Computed properties of Mg5Se4Te (R3m)

Mg5Se4Te was derived from Zn5Se4Te (R3m) by replacing Zn by Mg.

We optimised the atoms and lattice with plane-wave HSE06 in our DFT code, keeping the symmetry. We then ran TASK (VASP) on the result. For comparison we relaxed it with r2SCAN (our DFT code) and the machine-learned potential SevenNet-0.

Computing times, on virtual CPUs of a shared AMD EPYC server
Method | k-points | One run
HSE06 (our DFT code) | 4×4×4 | 40 s on 4 CPUs
r2SCAN (our DFT code) | 7×7×7 | 2.5 min on 1 CPU
TASK (VASP) | 7×7×7 | not given
rSCAN (VASP) | 7×7×7 | not given
B1WC (VASP) | 4×4×4 | not given
SevenNet-0 | n/a | under 1 s on 1 CPU
One run is the wall time to compute the 10-atom cell from scratch, at fixed geometry with those k-points, plus any analysis of its bands, orbitals and charges, which differs between methods. Semilocal runs correct the energies, forces and stresses of HSE06 (our DFT code) for a coarse k-mesh, and a single run's time leaves them out.

Spin-orbit coupling is left out of the properties listed below, though the crystal holds Te. TASK is a meta-GGA for band gaps, whose exchange depends strongly on the kinetic energy density, with LDA correlation. The HSE06 k-mesh is coarse, which can put its gap about 0.05 eV off.

Property | HSE06 | r2SCAN | SevenNet-0 | TASK
Band gap (eV) | 2.40 | 2.17 | n/a | 3.69
Formation energy (eV/atom) | −1.322 | −1.368 | −1.173 | n/a
Volume per atom (Å³) | 27.75 | 27.69 | 28.28 | n/a
Bulk modulus (GPa) | n/a | n/a | 43 | n/a
Harmonic-mean electron mass (m_e) | n/a | 0.216 | n/a | 0.263
Harmonic-mean hole mass (m_e) | n/a | 0.54 | n/a | 0.59
Highest TO phonon at Γ (cm⁻¹) | 331 | 332 | 294 | n/a

In HSE06 the gap is direct.

At 0 K, HSE06 finds no imaginary vibration at the zone centre.

The crystal is trigonal (R3m). Its primitive cell in POSCAR format:
Mg5Se4Te
1.0
-2.1393 3.7053 0
2.1393 3.7053 0
-2.1393 -1.2351 -17.5027
Mg Se Te
5 4 1
Direct
0.9994 0.0011 0.0017
0.8055 0.389 0.5835
0.6015 0.797 0.1954
0.4076 0.1848 0.7773
0.2035 0.593 0.3895
0.9504 0.0992 0.1489
0.7564 0.4872 0.7308
0.5524 0.8952 0.3428
0.1544 0.6912 0.5368
0.3544 0.2911 0.9367